Relaxed structures: Tl2RuCl2Br4

In Tl2RuCl2Br4, every Ru atom was replaced by Rh or Ta. Each began in the structure of Tl2RuCl2Br4, and the atoms and the lattice relaxed within its symmetry.

Tl2RhCl2Br4 (C2/m), unstable to distortion according to a learned potential, relaxed in PBEsol (VASP):
{"group": "C2/m", "cell": {"a": 11.373, "b": 7.108, "c": 7.353, "beta": 127.33}, "sites": [["Br", "8j", 0.036, 0.2423, 0.8014], ["Cl", "4i", 0.2495, 0, 0.2987], ["Rh", "2a", 0, 0, 0], ["Tl", "4i", 0.2499, 0.5, 0.2855]]}

Tl2TaCl2Br4 (C2/m), relaxed in PBEsol (VASP):
{"group": "C2/m", "cell": {"a": 11.881, "b": 7.342, "c": 7.485, "beta": 128.04}, "sites": [["Br", "8j", 0.0305, 0.2455, 0.7914], ["Cl", "4i", 0.249, 0, 0.296], ["Ta", "2a", 0, 0, 0], ["Tl", "4i", 0.2479, 0.5, 0.2656]]}
